Pb3Sn3S3TeSe2 (Cm)

Pb3Sn3S3TeSe2 was built from PbSnSSe (R3m; itself made from PbSe by substitution) by replacing 33.3% of the Se by Te in an ordered pattern.

Structure relaxed by PBEsol in a DFT program. Relaxed separately: the machine-learned potential SevenNet-0 and r2SCAN+rVV10.

Computing times, on virtual CPUs of a shared Intel Xeon (Granite Rapids) server
Method | k-points | One run
PBEsol | 4×4×4 | 3 min on 1 CPU
r2SCAN+rVV10 | 4×4×4 | 88 s on 2 CPUs
SevenNet-0 | n/a | under 1 s on 1 CPU
One run is the wall time to compute the 12-atom cell from scratch, at fixed geometry with those k-points, plus any analysis of its bands, orbitals and charges, which differs between methods.

Spin-orbit coupling is left out of the properties listed below, though the crystal holds Pb and Te. The formation energy's elemental references include the S8 molecule.

Property | PBEsol | SevenNet-0 | r2SCAN+rVV10
Band gap (eV) | n/a | n/a | 0.33
Formation energy (eV/atom) | −0.461 | −0.460 | −0.538
Volume per atom (Å³) | 26.70 | 28.52 | 27.53
Bulk modulus (GPa) | 51 | n/a | n/a

The hybrid PBE0 in a DFT program has no result, as its electronic state failed the program's own checks.

The polar vibrations of monochalcogenides of Ge, Sn or Pb are sensitive to the pseudopotential, the basis and, with a narrow gap or none, the k-mesh. Under one functional, two programs can differ on them by tens of cm⁻¹, and even on whether the cell is stable, so a difference between methods needn't come from the functional. At 0 K, PBEsol finds no imaginary vibration at the zone centre, though SevenNet-0 finds a vibration that is very soft or unstable. Its PBEsol energy of mixing from PbSnSSe and PbSnSTe in the R3m structure is +7 meV/atom.

data_Pb3Sn3S3TeSe2
_symmetry_space_group_name_H-M 'Cm'
_symmetry_Int_Tables_number 8
_cell_length_a 7.321
_cell_length_b 12.699
_cell_length_c 7.32
_cell_angle_alpha 90
_cell_angle_beta 109.68
_cell_angle_gamma 90
loop_
_atom_site_label
_atom_site_fract_x
_atom_site_fract_y
_atom_site_fract_z
S1 0.424 0.1603 0.7562
S2 0.9183 0 0.7576
Te1 0.4151 0 0.2421
Se1 0.4154 0.3315 0.238
Sn1 0.1528 0.1727 0.9885
Sn2 0.669 0 0.9807
Pb1 0.1755 0.3286 0.5179
Pb2 0.1621 0 0.5185